Relaxed structures: CaCrF5

In CaCrF5, a fraction x of the Cr atoms was replaced by Al. Every composition used one cell of 14 atoms with 2 of these sites, and the atoms and the lattice relaxed.

CaCrF5 (C2/c), spin-polarized, relaxed in HSE06 (VASP):
{"group": "C2/c", "cell": {"a": 8.993, "b": 6.502, "c": 7.57, "beta": 114.89}, "sites": [["Ca", "4e", 0, 0.4577, 0.25], ["Cr", "4a", 0, 0, 0], ["F", "4e", 0, 0.0725, 0.25], ["F", "8f", 0.0103, 0.2917, 0.9716], ["F", "8f", 0.2293, 0.0191, 0.6173]]}

CaCrF5 (C2/c), spin-polarized, relaxed in PBEsol (Quantum ESPRESSO):
{"group": "C2/c", "cell": {"a": 8.926, "b": 6.444, "c": 7.502, "beta": 114.88}, "sites": [["Ca", "4e", 0, 0.4561, 0.75], ["Cr", "4a", 0, 0, 0], ["F", "4e", 0, 0.0769, 0.75], ["F", "8f", 0.0113, 0.2932, 0.471], ["F", "8f", 0.2301, 0.0205, 0.1183]]}

Ca2AlCrF10 (P-1), spin-polarized, relaxed in PBEsol (Quantum ESPRESSO):
{"group": "P-1", "cell": {"a": 5.428, "b": 5.458, "c": 7.432, "alpha": 69.91, "beta": 70.09, "gamma": 71.69}, "sites": [["Al", "1a", 0, 0, 0], ["Ca", "2i", 0.4618, 0.5492, 0.2445], ["Cr", "1b", 0, 0, 0.5], ["F", "2i", 0.0632, 0.9282, 0.2477], ["F", "2i", 0.2087, 0.2562, 0.3745], ["F", "2i", 0.2372, 0.2045, 0.8922], ["F", "2i", 0.2745, 0.7084, 0.9688], ["F", "2i", 0.3112, 0.7195, 0.524]]}

Ca2AlCrF10 (P-1), spin-polarized, relaxed in r2SCAN (VASP):
{"group": "P-1", "cell": {"a": 5.432, "b": 5.474, "c": 7.422, "alpha": 69.87, "beta": 70.19, "gamma": 71.58}, "sites": [["Al", "1a", 0, 0, 0], ["Ca", "2i", 0.4613, 0.5513, 0.2435], ["Cr", "1b", 0, 0, 0.5], ["F", "2i", 0.059, 0.9252, 0.2482], ["F", "2i", 0.1938, 0.2689, 0.3687], ["F", "2i", 0.2331, 0.2053, 0.8971], ["F", "2i", 0.2752, 0.7136, 0.9657], ["F", "2i", 0.3225, 0.7309, 0.5189]]}

CaAlF5 (C2/c), relaxed in HSE06 (VASP):
{"group": "C2/c", "cell": {"a": 8.754, "b": 6.357, "c": 7.366, "beta": 114.94}, "sites": [["Al", "4a", 0, 0, 0], ["Ca", "4e", 0, 0.4582, 0.75], ["F", "4e", 0, 0.057, 0.75], ["F", "8f", 0.0103, 0.2827, 0.4737], ["F", "8f", 0.2214, 0.0162, 0.1128]]}

CaAlF5 (C2/c), relaxed in PBEsol (Quantum ESPRESSO):
{"group": "C2/c", "cell": {"a": 8.722, "b": 6.319, "c": 7.348, "beta": 114.99}, "sites": [["Al", "4a", 0, 0, 0], ["Ca", "4e", 0, 0.4566, 0.75], ["F", "4e", 0, 0.0604, 0.75], ["F", "8f", 0.0111, 0.2853, 0.4728], ["F", "8f", 0.2233, 0.0174, 0.1141]]}

CaAlF5 (C2/c), relaxed in r2SCAN (VASP):
{"group": "C2/c", "cell": {"a": 8.734, "b": 6.319, "c": 7.316, "beta": 114.91}, "sites": [["Al", "4a", 0, 0, 0], ["Ca", "4e", 0, 0.455, 0.75], ["F", "4e", 0, 0.0595, 0.75], ["F", "8f", 0.0128, 0.2831, 0.4725], ["F", "8f", 0.2216, 0.0195, 0.1139]]}
